Relaxed structures: B4N3As

In B4N3As, every B atom was replaced by Al or Ga. Each began in the structure of B4N3As, and the atoms and the lattice relaxed within its symmetry.

B4N3As (P3m1), relaxed in SCAN (GPAW):
{"group": "P3m1", "cell": {"a": 2.73, "c": 9.329}, "sites": [["As", "1a", 0, 0, 0.3169], ["B", "1a", 0, 0, 0.5384], ["B", "1a", 0, 0, 0.9837], ["B", "1c", "2/3", "1/3", 0.2043], ["B", "1c", "2/3", "1/3", 0.76], ["N", "1a", 0, 0, 0.8157], ["N", "1c", "2/3", "1/3", 0.0394], ["N", "1c", "2/3", "1/3", 0.5915]]}

Al4N3As (P3m1), unstable to distortion according to a learned potential, relaxed in PBEsol (Quantum ESPRESSO):
{"group": "P3m1", "cell": {"a": 3.05, "c": 13.196}, "sites": [["Al", "1a", 0, 0, 0.5712], ["Al", "1a", 0, 0, 0.9548], ["Al", "1c", "2/3", "1/3", 0.1477], ["Al", "1c", "2/3", "1/3", 0.7636], ["As", "1a", 0, 0, 0.3792], ["N", "1a", 0, 0, 0.8113], ["N", "1c", "2/3", "1/3", 0.0022], ["N", "1c", "2/3", "1/3", 0.6199]]}

Al4N3As (P3m1), unstable to distortion according to a learned potential, relaxed in LDA (CP2K):
{"group": "P3m1", "cell": {"a": 3.018, "c": 13.091}, "sites": [["Al", "1a", 0, 0, 0.5718], ["Al", "1a", 0, 0, 0.9543], ["Al", "1c", "2/3", "1/3", 0.1469], ["Al", "1c", "2/3", "1/3", 0.7637], ["As", "1a", 0, 0, 0.3804], ["N", "1a", 0, 0, 0.8111], ["N", "1c", "2/3", "1/3", 0.0015], ["N", "1c", "2/3", "1/3", 0.6203]]}

Ga4N3As (P3m1), relaxed in PBEsol (Quantum ESPRESSO):
{"group": "P3m1", "cell": {"a": 3.341, "c": 11.376}, "sites": [["As", "1a", 0, 0, 0.3206], ["Ga", "1a", 0, 0, 0.5396], ["Ga", "1a", 0, 0, 0.9849], ["Ga", "1c", "2/3", "1/3", 0.2066], ["Ga", "1c", "2/3", "1/3", 0.7618], ["N", "1a", 0, 0, 0.8123], ["N", "1c", "2/3", "1/3", 0.0361], ["N", "1c", "2/3", "1/3", 0.588]]}

Ga4N3As (P3m1), relaxed in SCAN (GPAW):
{"group": "P3m1", "cell": {"a": 3.373, "c": 11.363}, "sites": [["As", "1a", 0, 0, 0.3196], ["Ga", "1a", 0, 0, 0.5378], ["Ga", "1a", 0, 0, 0.9859], ["Ga", "1c", "2/3", "1/3", 0.2097], ["Ga", "1c", "2/3", "1/3", 0.7617], ["N", "1a", 0, 0, 0.8119], ["N", "1c", "2/3", "1/3", 0.0367], ["N", "1c", "2/3", "1/3", 0.5867]]}
